CsKAgTlCl6 (P4/nmm)

CsKAgTlCl6 was modelled from Cs2AgInCl6 (Fm-3m) by replacing 50% of the Cs by K in an ordered pattern, then rearranging the K and Cs atoms into a pattern of space group P4/nmm, then replacing In by Tl.

PBEsol: plane-wave DFT (VASP), gave the structure
PET-MAD-S 1.6: machine-learned potential, relaxed for itself

Computing times, on virtual CPUs of a shared server
Method | k-points | One run
PBEsol (VASP) | 3×3×2 | not given
r2SCAN (GPAW) | 3×3×2 | 27 min on 8 CPUs
PET-MAD-S 1.6 | n/a | under 1 s on 1 CPU
One run is the wall time to compute the 20-atom cell from scratch, at fixed geometry with those k-points, plus any analysis of its bands, orbitals and charges, which differs between methods.

{"space_group": "P4/nmm (No. 129, origin choice 1)", "abc_angstrom": [7.389, 7.389, 10.353], "angles": [90, 90, 90], "sites": [["Cl", "8j", 0.2509, 0.2491, 0.2571], ["Cl", "2c", 0.5, 0, 0.0008], ["Cl", "2c", 0.5, 0, 0.4958], ["Ag", "2c", 0.5, 0, 0.2484], ["Tl", "2c", 0, 0.5, 0.2529], ["K", "2b", 0, 0, 0.5], ["Cs", "2a", 0, 0, 0]]}

Tl has 6 Cl at 2.60 to 2.63 Å; Ag has 6 Cl at 2.56 to 2.60 Å.

Property | PBEsol | PET-MAD-S 1.6
Formation energy (eV/atom) | −1.238 | −1.457
Volume per atom (Å³) | 28.27 | 29.21

It has no band gap in PBEsol.

At 0 K, PET-MAD-S 1.6 finds it unstable, with imaginary vibration at the zone centre (down to 40i cm⁻¹).